Relaxed structures: Zn2SSe

One point defect at a time was put into Zn2SSe: S vacancy (site 1 of 3); Zn vacancy (site 2 of 6); Se vacancy (site 2 of 3). The perfect cell has 36 atoms. Its lattice was held, and the atoms relaxed.

Zn2SSe (P3m1), relaxed in PBE (VASP):
{"group": "P3m1", "cell": {"a": 3.952, "c": 19.403}, "sites": [["S", "1a", 0, 0, 0.6187], ["S", "1b", "1/3", "2/3", 0.2989], ["S", "1c", "2/3", "1/3", 0.4585], ["Se", "1a", 0, 0, 0.1314], ["Se", "1b", "1/3", "2/3", 0.9576], ["Se", "1c", "2/3", "1/3", 0.7843], ["Zn", "1a", 0, 0, 0.0036], ["Zn", "1a", 0, 0, 0.4967], ["Zn", "1b", "1/3", "2/3", 0.1775], ["Zn", "1b", "1/3", "2/3", 0.8301], ["Zn", "1c", "2/3", "1/3", 0.3366], ["Zn", "1c", "2/3", "1/3", 0.6562]]}

A neutral S vacancy (site 1 of 3) in Zn2SSe (P3m1), 36-atom cell, relaxed in PBE (VASP):
35
Lattice="5.9277 3.4224 0 0 -6.8447 0 0 0 -19.4033" pbc="T T T"
Zn 0.005 -6.81 -19.317
Zn 1.976 -3.375 -19.312
Zn 3.947 0.035 -19.317
Se 0.002 -6.746 -16.838
Se 1.976 -3.266 -16.828
Se 3.95 0.099 -16.838
Zn 0.022 -4.457 -15.95
Zn 3.93 -4.457 -15.95
Zn 1.976 -0.974 -15.838
S 0.02 -4.403 -13.603
S 3.932 -4.403 -13.603
S 1.976 -0.882 -13.464
Zn 3.972 -2.115 -12.951
Zn 5.908 1.308 -12.951
Zn 1.976 -5.372 -12.434
S 0.029 -2.322 -10.57
S 3.923 -2.322 -10.57
Zn 1.976 -4.045 -10.222
Zn 4.36 -0.267 -9.661
Zn 5.519 3.156 -9.661
S 1.976 -3.567 -7.621
S 3.954 -0.105 -7.402
S 5.925 3.317 -7.402
Zn 0.071 -2.431 -6.708
Zn 3.881 -2.431 -6.708
Zn 1.976 1.116 -6.708
Se 0.008 -2.333 -4.223
Se 3.944 -2.333 -4.223
Se 1.976 1.095 -4.225
Zn 1.976 -1.183 -3.31
Zn 5.927 -1.184 -3.307
Zn 3.953 2.238 -3.307
Se 0.001 -4.532 -0.828
Se 3.951 -4.532 -0.828
Se 1.976 -1.107 -0.839

A neutral Zn vacancy (site 2 of 6) in Zn2SSe (P3m1), 36-atom cell, spin-polarized, relaxed in PBE (VASP):
{"group": "P31m", "cell": {"a": 6.845, "c": 19.403}, "sites": [["S", "1a", 0, 0, 0.5422], ["S", "2b", "1/3", "2/3", 0.5414], ["S", "3c", 0, 0.3419, 0.6999], ["S", "3c", 0, 0.6665, 0.3818], ["Se", "1a", 0, 0, 0.2163], ["Se", "2b", "1/3", "2/3", 0.2163], ["Se", "3c", 0, 0.3337, 0.0423], ["Se", "3c", 0, 0.6689, 0.8679], ["Zn", "1a", 0, 0, 0.3468], ["Zn", "2b", "1/3", "2/3", 0.3465], ["Zn", "2b", "1/3", "2/3", 0.6647], ["Zn", "3c", 0, 0.3331, 0.1703], ["Zn", "3c", 0, 0.3351, 0.817], ["Zn", "3c", 0, 0.667, 0.9949], ["Zn", "3c", 0, 0.6736, 0.5071]]}

A neutral Se vacancy (site 2 of 3) in Zn2SSe (P3m1), 36-atom cell, relaxed in PBE (VASP):
{"group": "P31m", "cell": {"a": 6.845, "c": 19.403}, "sites": [["S", "1a", 0, 0, 0.5395], ["S", "2b", "1/3", "2/3", 0.5404], ["S", "3c", 0, 0.333, 0.7008], ["S", "3c", 0, 0.6643, 0.3785], ["Se", "2b", "1/3", "2/3", 0.2094], ["Se", "3c", 0, 0.3309, 0.0451], ["Se", "3c", 0, 0.6657, 0.8695], ["Zn", "1a", 0, 0, 0.3607], ["Zn", "1a", 0, 0, 0.663], ["Zn", "2b", "1/3", "2/3", 0.3344], ["Zn", "2b", "1/3", "2/3", 0.6634], ["Zn", "3c", 0, 0.2592, 0.1741], ["Zn", "3c", 0, 0.3325, 0.8234], ["Zn", "3c", 0, 0.6645, 0.502], ["Zn", "3c", 0, 0.668, 0.9986]]}
